Relaxed structures: SrF2

Hydrostatic pressure was applied to SrF2. The atoms and the lattice relaxed at each pressure.

SrF2 (Fm-3m), at 3 GPa, relaxed in PBEsol (Quantum ESPRESSO):
{"group": "Fm-3m", "cell": {"a": 5.685}, "sites": [["F", "8c", 0.25, 0.25, 0.25], ["Sr", "4a", 0, 0, 0]]}

SrF2 (Fm-3m), at 3 GPa, relaxed in LDA (GPAW):
{"group": "Fm-3m", "cell": {"a": 5.609}, "sites": [["F", "8c", 0.25, 0.25, 0.25], ["Sr", "4a", 0, 0, 0]]}

SrF2 (Fm-3m), at 3 GPa, relaxed in MS2 (VASP):
{"group": "Fm-3m", "cell": {"a": 5.733}, "sites": [["F", "8c", 0.25, 0.25, 0.25], ["Sr", "4a", 0, 0, 0]]}

SrF2 (Fm-3m), at 3 GPa, relaxed in PBE (SIESTA):
{"group": "Fm-3m", "cell": {"a": 5.785}, "sites": [["F", "8c", 0.25, 0.25, 0.25], ["Sr", "4a", 0, 0, 0]]}

SrF2 (Fm-3m), at 6 GPa, relaxed in PBEsol (Quantum ESPRESSO):
{"group": "Fm-3m", "cell": {"a": 5.625}, "sites": [["F", "8c", 0.25, 0.25, 0.25], ["Sr", "4a", 0, 0, 0]]}

SrF2 (Fm-3m), at 6 GPa, relaxed in LDA (GPAW):
{"group": "Fm-3m", "cell": {"a": 5.557}, "sites": [["F", "8c", 0.25, 0.25, 0.25], ["Sr", "4a", 0, 0, 0]]}

SrF2 (Fm-3m), at 6 GPa, relaxed in MS2 (VASP):
{"group": "Fm-3m", "cell": {"a": 5.671}, "sites": [["F", "8c", 0.25, 0.25, 0.25], ["Sr", "4a", 0, 0, 0]]}

SrF2 (Fm-3m), at 6 GPa, relaxed in PBE (SIESTA):
{"group": "Fm-3m", "cell": {"a": 5.718}, "sites": [["F", "8c", 0.25, 0.25, 0.25], ["Sr", "4a", 0, 0, 0]]}

SrF2 (Fm-3m), at 12 GPa, relaxed in PBEsol (Quantum ESPRESSO):
{"group": "Fm-3m", "cell": {"a": 5.526}, "sites": [["F", "8c", 0.25, 0.25, 0.25], ["Sr", "4a", 0, 0, 0]]}

SrF2 (Fm-3m), at 12 GPa, relaxed in LDA (GPAW):
{"group": "Fm-3m", "cell": {"a": 5.469}, "sites": [["F", "8c", 0.25, 0.25, 0.25], ["Sr", "4a", 0, 0, 0]]}

SrF2 (Fm-3m), at 12 GPa, relaxed in MS2 (VASP):
{"group": "Fm-3m", "cell": {"a": 5.569}, "sites": [["F", "8c", 0.25, 0.25, 0.25], ["Sr", "4a", 0, 0, 0]]}

SrF2 (Fm-3m), at 12 GPa, relaxed in PBE (SIESTA):
{"group": "Fm-3m", "cell": {"a": 5.609}, "sites": [["F", "8c", 0.25, 0.25, 0.25], ["Sr", "4a", 0, 0, 0]]}
